Crystal record: CsNaSnF6 (P3m1)

This crystal was derived from CsRbSnF6 (P3m1; itself made from Rb2SnF6 by substitution) by replacing Rb by Na.

Method
The geometry is from PBEsol (GPAW, 600 eV cutoff) under symmetry constraints. Single-point runs followed with r2SCAN (VASP). Values from the machine-learned potential SevenNet-l3i5 follow a separate relaxation.

Computing times, on virtual CPUs of a shared server
Method | k-points | One run
PBEsol (GPAW) | 5×5×5 | 76 s on 2 CPUs
r2SCAN (VASP) | 5×5×5 | not given
SevenNet-l3i5 | n/a | under 1 s on 1 CPU
One run is the wall time to compute the 9-atom cell from scratch, at fixed geometry with those k-points, plus any analysis of its bands, orbitals and charges, which differs between methods.

An atom moved by 0.9 Å as the cell relaxed, so its bonds may not be those that it was built with. A machine-learned potential finds that this structure, once disturbed, distorts and gains at least 38 meV per atom.

Structure
The crystal is trigonal (P3m1). Its primitive cell in extended XYZ format, in Å:
9
Lattice="3.0764 0 5.3284 -6.1528 0 0 0 -4.8183 0" pbc="T T T"
F 1.641 -0.974 4.5
F -4.733 -3.584 0.82
F -1.641 -0.974 4.5
F -1.42 -3.584 0.82
F 0 -0.974 1.657
F -3.076 -3.584 3.689
Na -3.076 -2.366 1.776
Sn 0 -4.733 0
Cs 0 -3.319 3.552

Properties
Property | PBEsol | SevenNet-l3i5 | r2SCAN
Band gap (eV) | 5.27 | n/a | 6.18
Formation energy (eV/atom) | −2.678 | −2.702 | n/a
Volume per atom (Å³) | 17.55 | 18.77 | n/a
Highest TO phonon at Γ (cm⁻¹) | 553 | 529 | n/a

In PBEsol the gap is direct; the valence edge is mainly F p. Local-orbital LDA in the program CP2K disagrees on the volume per atom, giving 16.04 Å³.

Stability
At 0 K, PBEsol finds it unstable, with imaginary vibration at the zone centre (down to 30i cm⁻¹).